Relaxed structures from a DFT study of interstitial Ag in HfO2 (Pca21)

They can include metastable forms and reference structures, such as a clean host or a free molecule. Learned potentials proposed many of the starting structures, and made any amorphous part.

A periodic cell (AgHf32O64, charge +1), relaxed in r2SCAN:
97
Lattice="10.4923 0 0 5.2462 -10.0601 0 5.2462 0 -10.1175" pbc="T T T"
Hf 10.635 -8.871 -10.101
Hf 15.954 -3.846 -10.107
Hf 8.081 -1.214 -10.071
Ag 13.618 -8.388 -9.558
O 9.535 -0.039 -8.956
O 11.916 -5.211 -8.899
O 17.167 -5.214 -8.86
O 14.52 -4.9 -8.904
O 9.297 -4.838 -8.869
O 12.048 -0.157 -8.861
O 19.843 -9.882 -8.841
O 6.719 -0.209 -8.757
O 11.191 -7.877 -8.289
O 16.443 -7.893 -8.322
O 8.586 -7.197 -8.318
O 5.963 -2.875 -8.301
O 11.233 -2.864 -8.332
O 8.604 -2.227 -8.302
O 13.86 -2.2 -8.312
O 13.771 -7.161 -7.77
Hf 18.229 -8.875 -7.565
Hf 10.316 -6.184 -7.597
Hf 15.591 -6.218 -7.554
Hf 7.707 -3.874 -7.585
Hf 12.967 -3.872 -7.592
Hf 5.088 -1.192 -7.569
Hf 10.372 -1.233 -7.545
Hf 12.764 -8.865 -7.234
O 9.052 -9.887 -6.31
O 14.293 -9.896 -6.333
O 6.476 -5.223 -6.329
O 11.731 -5.234 -6.347
O 9.099 -4.843 -6.339
O 14.373 -4.79 -6.334
O 11.697 -0.189 -6.326
O 6.358 -0.176 -6.209
O 7.176 -7.891 -5.78
O 9.789 -7.202 -5.8
O 7.166 -2.853 -5.778
O 12.397 -2.862 -5.814
O 4.533 -2.176 -5.772
O 9.782 -2.187 -5.749
O 15.109 -7.143 -5.636
O 12.355 -7.902 -5.523
Hf 15.922 -8.885 -5.057
Hf 8.044 -6.196 -5.068
Hf 13.34 -6.165 -5.064
Hf 5.419 -3.86 -5.071
Hf 10.678 -3.875 -5.056
Hf 13.28 -1.202 -5.065
Hf 8.041 -1.197 -5.014
Hf 10.567 -8.862 -4.938
O 9.242 -9.897 -3.78
O 14.54 -9.865 -3.799
O 6.663 -5.219 -3.812
O 11.914 -5.228 -3.807
O 9.279 -4.839 -3.822
O 14.535 -4.838 -3.8
O 6.655 -0.188 -3.765
O 11.902 -0.206 -3.79
O 5.959 -7.905 -3.281
O 8.616 -7.219 -3.297
O 11.211 -2.858 -3.253
O 5.97 -2.834 -3.28
O 3.343 -2.188 -3.264
O 13.824 -7.177 -3.221
O 8.604 -2.132 -3.227
O 11.165 -7.933 -3.126
Hf 7.689 -8.887 -2.578
Hf 12.988 -8.892 -2.556
Hf 7.688 -3.803 -2.601
Hf 5.083 -6.229 -2.542
Hf 10.345 -6.195 -2.53
Hf 12.96 -3.862 -2.535
Hf 5.076 -1.17 -2.531
Hf 10.367 -1.156 -2.514
O 9.112 -9.854 -1.291
O 14.367 -9.852 -1.263
O 11.722 -5.213 -1.271
O 6.449 -5.119 -1.329
O 3.848 -4.838 -1.276
O 9.121 -4.731 -1.347
O 6.535 -0.247 -1.273
O 1.252 -0.125 -1.223
O 7.055 -7.663 -0.928
O 4.551 -2.182 -0.767
O 12.485 -7.892 -0.732
O 4.551 -7.181 -0.709
O 9.812 -7.122 -0.698
O 1.945 -2.862 -0.72
O 7.206 -2.875 -0.711
O 9.854 -2.144 -0.706
Hf 7.993 -5.913 -0.172
Hf 10.875 -8.931 -0.035
Hf 13.306 -6.178 -0.006
Hf 5.401 -3.822 -0.012
Hf 8.101 -1.197 -0.002

A periodic cell (AgHf32O64, charge +1), relaxed in r2SCAN:
97
Lattice="10.4923 0 0 5.2462 -10.0601 0 5.2462 0 -10.1175" pbc="T T T"
Hf 13.288 -6.217 -10.088
Hf 10.63 -3.818 -10.062
Hf 15.927 -3.85 -10.073
O 14.545 -9.952 -8.877
O 19.736 -9.826 -8.867
O 17.15 -5.269 -8.873
O 11.918 -5.201 -8.851
O 9.3 -4.931 -8.859
O 6.669 -0.178 -8.907
O 11.903 -0.206 -8.854
O 14.542 -4.84 -8.835
O 8.705 -2.41 -8.556
O 11.211 -7.83 -8.389
O 16.411 -7.91 -8.313
O 8.557 -7.206 -8.29
O 13.825 -7.182 -8.314
O 11.201 -2.866 -8.261
O 13.774 -2.171 -8.319
O 5.969 -2.895 -8.243
Hf 18.163 -8.875 -7.579
Hf 10.342 -6.217 -7.584
Hf 15.564 -6.227 -7.577
Hf 7.733 -4.043 -7.63
Hf 12.946 -3.87 -7.586
Hf 4.926 -1.148 -7.624
Hf 10.381 -1.146 -7.561
Hf 12.91 -8.781 -7.547
Ag 7.594 -1.379 -7.039
O 11.411 -9.959 -6.474
O 8.943 -9.919 -6.328
O 14.352 -9.751 -6.347
O 6.464 -5.267 -6.339
O 11.712 -5.214 -6.325
O 9.101 -4.869 -6.328
O 14.339 -4.829 -6.314
O 11.663 -0.201 -6.301
O 7.13 -7.895 -5.758
O 12.383 -7.804 -5.783
O 9.748 -7.203 -5.801
O 15.032 -7.182 -5.763
O 12.408 -2.86 -5.785
O 4.579 -2.169 -5.795
O 7.255 -3.05 -5.663
O 9.748 -2.162 -5.69
Hf 15.863 -8.915 -5.051
Hf 8.025 -6.215 -5.052
Hf 13.301 -6.177 -5.051
Hf 5.412 -3.881 -5.082
Hf 10.685 -3.865 -5.053
Hf 10.616 -8.816 -5.022
Hf 13.269 -1.19 -5.043
Hf 8.035 -1.487 -4.515
O 9.293 -9.867 -3.806
O 6.623 -5.249 -3.776
O 11.915 -5.217 -3.787
O 9.27 -4.831 -3.782
O 14.557 -4.823 -3.771
O 11.938 -0.19 -3.78
O 6.69 -0.129 -3.839
O 14.564 -10.02 -3.75
O 6.181 -2.706 -3.386
O 8.593 -7.193 -3.266
O 13.838 -7.22 -3.27
O 11.246 -2.848 -3.272
O 3.403 -2.203 -3.273
O 5.936 -7.915 -3.233
O 11.215 -7.871 -3.215
O 8.702 -2.288 -2.894
Hf 5.085 -1.151 -2.562
Hf 7.708 -8.859 -2.547
Hf 12.971 -8.865 -2.503
Hf 5.07 -6.226 -2.519
Hf 10.338 -6.191 -2.506
Hf 12.963 -3.863 -2.518
Hf 7.661 -3.993 -2.435
Hf 10.457 -1.187 -2.429
O 9.116 -9.855 -1.297
O 14.364 -9.872 -1.264
O 11.71 -5.213 -1.258
O 1.279 -0.158 -1.261
O 6.484 -0.207 -1.292
O 6.425 -5.216 -1.241
O 3.823 -4.851 -1.25
O 9.089 -4.856 -1.23
O 7.169 -7.863 -0.752
O 1.899 -2.824 -0.775
O 4.566 -2.185 -0.832
O 12.413 -7.917 -0.715
O 4.525 -7.224 -0.741
O 9.795 -7.209 -0.711
O 7.154 -2.889 -0.677
O 9.858 -2.118 -0.569
Hf 2.843 -1.163 -0.065
Hf 5.431 -8.886 -0.001
Hf 10.661 -8.907 -0.003
Hf 13.302 -6.242 -0.013
Hf 8.037 -1.173 -0.025

A periodic cell (AgHf32O64, atomic moments summing to 0.9 μB), relaxed in r2SCAN:
97
Lattice="10.4923 0 0 5.2462 -10.0601 0 5.2462 0 -10.1175" pbc="T T T"
Hf 10.586 -3.789 -10.099
Hf 8.03 -1.21 -10.093
Hf 10.568 -8.927 -10.024
Ag 13.256 -8.47 -9.966
O 14.649 -10.004 -8.908
O 11.852 -5.197 -8.864
O 17.12 -5.23 -8.87
O 9.247 -4.839 -8.855
O 14.487 -4.793 -8.887
O 11.955 -0.168 -8.874
O 19.761 -9.9 -8.832
O 6.604 -0.342 -8.76
O 16.417 -7.898 -8.324
O 8.535 -7.196 -8.319
O 5.925 -2.912 -8.293
O 11.201 -2.856 -8.307
O 8.58 -2.24 -8.343
O 13.806 -2.18 -8.288
O 11.084 -7.934 -8.201
O 13.746 -7.094 -8.143
Hf 18.193 -8.884 -7.581
Hf 10.291 -6.187 -7.585
Hf 15.528 -6.212 -7.605
Hf 7.668 -3.883 -7.585
Hf 12.932 -3.862 -7.564
Hf 5.062 -1.212 -7.56
Hf 10.32 -1.213 -7.575
Hf 12.832 -8.871 -7.446
O 14.276 -9.912 -6.353
O 11.689 -0.216 -6.363
O 9.051 -9.893 -6.33
O 6.434 -5.241 -6.324
O 11.691 -5.222 -6.328
O 9.064 -4.843 -6.332
O 14.328 -4.828 -6.316
O 6.395 -0.169 -6.264
O 7.153 -7.907 -5.818
O 9.77 -7.2 -5.829
O 15.009 -7.222 -5.812
O 7.15 -2.864 -5.789
O 12.389 -2.872 -5.784
O 4.529 -2.204 -5.767
O 9.767 -2.189 -5.769
O 12.38 -7.879 -5.677
Hf 15.868 -8.918 -5.146
Hf 8.033 -6.211 -5.085
Hf 13.284 -1.206 -5.078
Hf 10.607 -8.853 -5.019
Hf 13.335 -6.199 -5.019
Hf 5.406 -3.892 -5.044
Hf 10.653 -3.869 -5.047
Hf 8.011 -1.187 -5.045
O 9.258 -9.906 -3.834
O 14.52 -9.875 -3.82
O 6.7 -5.232 -3.776
O 11.917 -5.229 -3.797
O 9.282 -4.85 -3.809
O 14.573 -4.877 -3.773
O 6.646 -0.182 -3.787
O 11.877 -0.235 -3.843
O 16.412 -7.917 -3.464
O 8.686 -7.283 -3.424
O 5.962 -2.825 -3.289
O 3.328 -2.198 -3.271
O 11.207 -7.894 -3.206
O 13.867 -7.206 -3.207
O 11.19 -2.866 -3.241
O 8.581 -2.141 -3.244
Hf 7.645 -8.863 -2.705
Hf 12.965 -8.893 -2.556
Hf 7.667 -3.8 -2.561
Hf 5.061 -1.158 -2.555
Hf 10.317 -6.204 -2.542
Hf 12.966 -3.885 -2.537
Hf 10.336 -1.159 -2.535
Hf 5.213 -6.312 -2.431
O 7.023 -7.305 -1.416
O 9.07 -9.86 -1.346
O 14.314 -9.867 -1.272
O 11.688 -5.215 -1.276
O 6.388 -4.991 -1.267
O 3.811 -4.857 -1.255
O 9.085 -4.759 -1.319
O 6.47 -0.206 -1.282
O 1.193 -0.07 -1.284
O 4.513 -2.154 -0.769
O 12.435 -7.888 -0.733
O 9.774 -7.151 -0.69
O 1.911 -2.851 -0.74
O 7.166 -2.816 -0.707
O 9.819 -2.135 -0.708
O 4.555 -7.205 -0.639
Hf 7.97 -5.923 -0.071
Hf 10.781 -8.902 -0.016
Hf 13.273 -6.186 -0.001
Hf 10.676 -3.834 -0.009
Hf 8.047 -1.178 -0.001

A periodic cell (AgHf32O64, charge -1), relaxed in r2SCAN:
97
Lattice="10.4923 0 0 5.2462 -10.0601 0 5.2462 0 -10.1175" pbc="T T T"
Hf 10.672 -8.872 -10.069
Hf 13.342 -1.184 -10.001
Ag 16.138 -1.722 -9.646
O 12.202 -9.916 -9.038
O 14.677 -9.919 -8.866
O 11.882 -5.24 -8.867
O 17.103 -5.112 -8.907
O 9.266 -4.833 -8.881
O 14.489 -4.815 -8.915
O 11.966 -0.178 -8.858
O 19.759 -9.729 -8.738
O 11.206 -7.819 -8.301
O 16.47 -7.849 -8.308
O 13.855 -7.183 -8.338
O 8.543 -7.136 -8.289
O 11.137 -2.903 -8.278
O 8.475 -2.152 -8.276
O 13.667 -2.119 -8.106
Hf 18.207 -8.86 -7.565
Hf 12.998 -8.82 -7.572
Hf 10.298 -6.179 -7.597
Hf 15.586 -6.143 -7.605
Hf 12.911 -3.907 -7.585
Hf 10.363 -1.181 -7.577
Hf 7.653 -3.844 -7.505
Hf 4.896 -1.303 -7.279
O 5.728 -3.179 -7.242
O 14.348 -9.84 -6.356
O 14.315 -4.874 -6.355
O 6.441 -0.2 -6.393
O 6.536 -5.374 -6.3
O 11.7 -5.227 -6.345
O 9.087 -4.83 -6.336
O 11.69 -0.173 -6.335
O 9.014 -9.899 -6.227
O 12.403 -7.887 -5.755
O 9.794 -7.202 -5.776
O 15.024 -7.202 -5.827
O 12.436 -2.889 -5.787
O 9.834 -2.132 -5.794
O 7.188 -7.909 -5.738
O 7.365 -2.954 -5.545
O 4.505 -2.09 -5.382
Hf 10.654 -8.899 -5.063
Hf 15.919 -8.845 -5.083
Hf 13.304 -6.202 -5.05
Hf 10.67 -3.854 -5.09
Hf 5.524 -3.837 -5.117
Hf 8.048 -1.134 -5.113
Hf 8.041 -6.189 -5.039
Hf 13.2 -1.205 -4.946
O 9.27 -9.843 -3.763
O 14.519 -9.81 -3.816
O 6.71 -5.18 -3.775
O 11.908 -5.223 -3.839
O 9.332 -4.82 -3.795
O 14.563 -4.815 -3.835
O 6.659 -0.178 -3.835
O 11.868 -0.138 -3.807
O 11.292 -2.794 -3.4
O 8.554 -2.07 -3.38
O 11.23 -7.934 -3.25
O 5.963 -7.844 -3.284
O 8.598 -7.23 -3.273
O 13.835 -7.185 -3.242
O 5.995 -2.86 -3.149
O 3.294 -2.101 -3.091
Hf 10.314 -6.277 -2.599
Hf 12.972 -3.86 -2.567
Hf 5.113 -1.161 -2.558
Hf 10.298 -1.184 -2.641
Hf 7.689 -8.895 -2.54
Hf 12.982 -8.905 -2.523
Hf 5.12 -6.151 -2.548
Hf 7.807 -3.713 -2.464
O 11.75 -5.331 -1.365
O 9.123 -9.825 -1.268
O 6.451 -5.19 -1.261
O 9.011 -5.058 -1.337
O 3.849 -4.836 -1.291
O 9.601 -2.651 -1.33
O 1.213 -0.22 -1.328
O 6.498 -0.198 -1.286
O 14.373 -9.977 -1.233
O 7.136 -7.867 -0.803
O 1.952 -2.929 -0.766
O 12.477 -7.918 -0.71
O 4.555 -7.192 -0.717
O 9.828 -7.221 -0.708
O 4.615 -2.15 -0.696
O 7.205 -2.869 -0.584
Hf 10.55 -4.135 -0.222
Hf 10.718 -8.889 -0.008
Hf 7.983 -6.257 -0.015
Hf 13.317 -6.194 -0.005
Hf 5.418 -3.874 -0.003
Hf 2.941 -1.153 -0.03

A periodic cell (AgHf32O64, charge -1), relaxed in r2SCAN:
97
Lattice="10.4923 0 0 5.2462 -10.0601 0 5.2462 0 -10.1175" pbc="T T T"
Hf 16.02 -8.92 -10.103
Hf 18.524 -6.2 -10.094
Hf 15.915 -3.853 -10.106
Hf 10.57 -3.785 -10.069
Hf 8.02 -1.187 -10.066
Hf 13.3 -1.176 -10.095
Hf 10.617 -8.947 -9.967
Ag 13.247 -8.46 -10.014
O 17.115 -5.248 -8.853
O 14.474 -4.794 -8.864
O 9.453 -0.024 -8.923
O 19.766 -9.916 -8.804
O 11.827 -5.218 -8.827
O 9.233 -4.844 -8.83
O 11.978 -0.168 -8.848
O 6.572 -0.414 -8.718
O 16.391 -7.919 -8.285
O 8.515 -7.187 -8.282
O 5.901 -2.947 -8.256
O 11.201 -2.869 -8.28
O 8.572 -2.257 -8.313
O 13.801 -2.192 -8.258
O 11.016 -7.986 -8.077
O 13.732 -7.028 -8.012
Hf 18.2 -8.891 -7.56
Hf 10.284 -6.193 -7.554
Hf 15.521 -6.213 -7.569
Hf 7.655 -3.889 -7.568
Hf 12.812 -8.847 -7.488
Hf 12.934 -3.883 -7.541
Hf 5.057 -1.228 -7.523
Hf 10.324 -1.232 -7.544
O 14.272 -9.904 -6.363
O 9.05 -9.897 -6.306
O 6.439 -5.243 -6.292
O 11.689 -5.222 -6.298
O 9.064 -4.839 -6.309
O 14.334 -4.814 -6.275
O 11.694 -0.225 -6.345
O 6.397 -0.17 -6.237
O 7.156 -7.915 -5.796
O 9.774 -7.186 -5.796
O 15.035 -7.204 -5.752
O 7.147 -2.861 -5.77
O 12.384 -2.873 -5.764
O 4.531 -2.207 -5.724
O 9.764 -2.189 -5.732
O 12.388 -7.883 -5.637
Hf 15.861 -8.927 -5.137
Hf 8.037 -6.216 -5.066
Hf 13.284 -1.209 -5.053
Hf 10.616 -8.843 -4.998
Hf 13.343 -6.212 -4.989
Hf 5.408 -3.897 -5.009
Hf 10.658 -3.873 -5.016
Hf 8.003 -1.174 -5.042
O 9.264 -9.92 -3.823
O 14.511 -9.886 -3.814
O 11.921 -5.234 -3.769
O 9.284 -4.861 -3.782
O 6.646 -0.189 -3.763
O 11.871 -0.246 -3.828
O 6.712 -5.234 -3.748
O 14.575 -4.875 -3.741
O 16.39 -7.952 -3.453
O 8.729 -7.323 -3.452
O 5.963 -2.835 -3.258
O 11.22 -7.903 -3.168
O 13.873 -7.212 -3.161
O 11.188 -2.878 -3.211
O 3.321 -2.205 -3.248
O 8.573 -2.15 -3.225
Hf 7.641 -8.856 -2.694
Hf 12.972 -8.902 -2.529
Hf 10.313 -6.214 -2.513
Hf 12.971 -3.892 -2.501
Hf 7.673 -3.806 -2.517
Hf 5.059 -1.161 -2.537
Hf 10.33 -1.164 -2.521
Hf 5.25 -6.327 -2.393
O 7.066 -7.184 -1.568
O 9.084 -9.865 -1.346
O 14.326 -9.878 -1.254
O 11.691 -5.232 -1.253
O 9.081 -4.79 -1.29
O 6.473 -0.217 -1.256
O 1.191 -0.104 -1.276
O 6.373 -4.966 -1.224
O 3.809 -4.878 -1.226
O 4.496 -2.17 -0.764
O 12.455 -7.909 -0.692
O 9.792 -7.172 -0.668
O 1.91 -2.863 -0.699
O 7.164 -2.811 -0.673
O 9.813 -2.155 -0.692
O 4.609 -7.212 -0.573
Hf 7.938 -5.968 -0.015

A periodic cell (AgHf32O64, charge -2, atomic moments summing to 0.8 μB), relaxed in r2SCAN:
97
Lattice="10.4923 0 0 5.2462 -10.0601 0 5.2462 0 -10.1175" pbc="T T T"
Hf 15.848 -8.901 -10.097
Hf 18.5 -6.14 -10.106
Hf 13.24 -1.171 -10.087
Hf 7.922 -1.41 -9.973
O 7.492 -3.413 -9.589
O 19.662 -9.736 -8.868
O 17.01 -5.493 -8.869
O 11.865 -5.243 -8.878
O 9.327 -4.941 -8.857
O 14.441 -4.785 -8.923
O 14.468 -9.875 -8.835
O 6.603 -0.163 -8.835
O 11.831 -0.196 -8.84
O 11.175 -7.933 -8.256
O 8.543 -7.194 -8.257
O 13.798 -7.173 -8.305
O 11.095 -2.881 -8.298
O 16.347 -7.963 -8.229
O 13.684 -2.056 -8.213
O 8.507 -2.017 -7.994
Ag 15.698 -3.198 -7.72
Hf 12.986 -8.878 -7.582
Hf 18.091 -8.837 -7.574
Hf 10.317 -6.245 -7.57
Hf 15.55 -6.171 -7.566
Hf 7.73 -3.881 -7.586
Hf 12.84 -3.849 -7.62
Hf 10.307 -1.135 -7.541
Hf 5.038 -0.744 -7.531
O 11.708 -5.231 -6.373
O 9.044 -9.76 -6.265
O 14.346 -9.825 -6.276
O 9.105 -4.873 -6.345
O 14.278 -4.86 -6.349
O 11.699 -0.189 -6.282
O 6.495 -0.128 -6.262
O 6.535 -5.347 -6.245
O 12.413 -7.865 -5.773
O 12.418 -2.868 -5.82
O 7.169 -7.912 -5.728
O 9.81 -7.183 -5.714
O 15.04 -7.208 -5.735
O 4.577 -2.059 -5.714
O 9.825 -2.139 -5.736
O 7.274 -2.915 -5.597
Hf 13.304 -6.211 -5.07
Hf 10.635 -3.88 -5.137
Hf 13.287 -1.18 -5.058
Hf 15.916 -8.891 -4.988
Hf 10.692 -8.844 -4.965
Hf 8.035 -6.208 -5.039
Hf 5.49 -3.831 -5.043
Hf 8.102 -1.175 -4.987
O 11.885 -5.246 -3.859
O 9.309 -9.859 -3.755
O 6.662 -5.203 -3.759
O 9.271 -4.843 -3.825
O 14.535 -4.849 -3.84
O 14.584 -9.891 -3.735
O 6.695 -0.174 -3.747
O 11.969 -0.192 -3.744
O 11.161 -2.893 -3.465
O 3.379 -2.204 -3.337
O 5.96 -7.855 -3.226
O 11.214 -7.879 -3.203
O 8.578 -7.206 -3.216
O 13.817 -7.206 -3.238
O 5.951 -2.841 -3.189
O 8.605 -2.162 -3.17
Hf 12.91 -3.841 -2.661
Hf 7.694 -8.896 -2.454
Hf 12.975 -8.895 -2.47
Hf 5.064 -6.174 -2.547
Hf 10.296 -6.189 -2.545
Hf 7.694 -3.831 -2.519
Hf 5.026 -1.163 -2.487
Hf 10.444 -1.296 -2.406
O 12.068 -2.41 -1.375
O 6.446 -5.214 -1.266
O 11.761 -5.187 -1.349
O 3.819 -4.788 -1.316
O 9.092 -4.849 -1.321
O 1.1 -0.001 -1.254
O 9.031 -9.909 -1.232
O 14.282 -9.894 -1.221
O 6.412 -0.184 -1.236
O 12.395 -7.885 -0.666
O 7.144 -7.826 -0.674
O 4.503 -7.163 -0.742
O 9.782 -7.197 -0.728
O 7.108 -2.864 -0.679
O 4.451 -2.196 -0.677
O 9.688 -2.203 -0.652
Hf 10.817 -3.823 -0.078
Hf 5.374 -8.812 -0.011
Hf 8.05 -6.154 -0.014
Hf 5.367 -3.893 -0.019

A periodic cell (AgHf32O64, charge -2, atomic moments summing to 0.8 μB), relaxed in r2SCAN:
97
Lattice="10.4923 0 0 5.2462 -10.0601 0 5.2462 0 -10.1175" pbc="T T T"
Hf 18.494 -6.228 -10.093
Hf 10.631 -3.874 -10.115
O 19.822 -9.938 -8.972
O 11.843 -0.274 -9.05
O 14.532 -9.876 -8.905
O 11.907 -5.229 -8.925
O 17.143 -5.229 -8.872
O 9.271 -4.873 -8.85
O 14.537 -4.853 -8.875
O 6.676 -0.185 -8.888
O 16.469 -7.929 -8.438
O 13.815 -7.189 -8.374
O 5.942 -2.853 -8.405
O 8.579 -2.206 -8.351
O 11.163 -7.91 -8.318
O 8.541 -7.23 -8.317
O 11.177 -2.906 -8.292
O 13.83 -2.184 -8.348
Hf 18.192 -9.018 -7.898
Hf 12.964 -8.872 -7.635
Hf 10.269 -6.265 -7.579
Hf 15.585 -6.253 -7.625
Hf 7.682 -3.867 -7.595
Hf 12.94 -3.876 -7.64
Hf 5.129 -1.183 -7.621
Hf 10.324 -1.165 -7.584
O 11.937 -0.444 -6.57
O 9.159 -9.856 -6.438
O 14.291 -9.941 -6.409
O 11.697 -5.259 -6.381
O 6.422 -5.191 -6.37
O 14.333 -4.838 -6.358
O 6.467 -0.157 -6.39
O 9.058 -4.802 -6.311
O 14.875 -7.284 -6.011
O 7.084 -2.741 -5.956
O 12.371 -7.868 -5.821
O 12.447 -2.973 -5.758
O 4.538 -2.171 -5.805
O 9.804 -2.192 -5.791
O 9.761 -7.178 -5.735
Ag 7.535 -8.469 -5.423
Hf 8.036 -1.166 -5.158
Hf 10.677 -8.895 -5.135
Hf 13.279 -6.156 -5.148
Hf 10.665 -3.891 -5.092
Hf 13.266 -1.231 -5.143
Hf 5.426 -3.856 -5.023
Hf 7.967 -6.042 -4.87
Hf 15.654 -8.432 -4.551
O 5.956 -6.532 -4.131
O 7.089 -4.502 -4.034
O 9.243 -9.881 -3.879
O 11.774 -0.293 -3.866
O 6.608 -0.216 -3.889
O 14.401 -9.896 -3.818
O 11.968 -5.274 -3.813
O 9.454 -4.912 -3.78
O 14.5 -4.808 -3.773
O 13.933 -7.351 -3.451
O 11.192 -7.93 -3.276
O 11.179 -2.917 -3.255
O 3.265 -2.158 -3.269
O 8.589 -2.143 -3.335
O 5.873 -2.798 -3.163
O 8.497 -7.091 -3.015
Hf 12.896 -8.981 -2.589
Hf 12.937 -3.861 -2.562
Hf 5.015 -1.156 -2.585
Hf 10.344 -1.163 -2.617
Hf 7.647 -8.921 -2.546
O 5.669 -8.292 -2.474
Hf 10.357 -6.247 -2.52
Hf 5.013 -6.237 -2.411
Hf 7.81 -3.71 -2.424
O 6.465 -5.218 -1.374
O 6.462 -0.217 -1.381
O 9.083 -9.874 -1.312
O 14.323 -9.923 -1.322
O 11.713 -5.249 -1.284
O 3.8 -4.865 -1.256
O 9.114 -4.849 -1.264
O 1.27 -0.346 -1.272
O 12.431 -7.921 -0.799
O 9.733 -2.266 -0.847
O 9.844 -7.189 -0.69
O 1.926 -2.914 -0.722
O 4.529 -2.184 -0.736
O 7.261 -7.971 -0.591
O 4.507 -7.154 -0.567
O 7.125 -2.871 -0.648
Hf 5.47 -8.896 -0.144
Hf 10.632 -8.935 -0.087
Hf 8.08 -1.212 -0.053
Hf 8.06 -6.22 -0.037
Hf 10.675 -3.885 -0.036
Hf 2.798 -1.211 -0.014
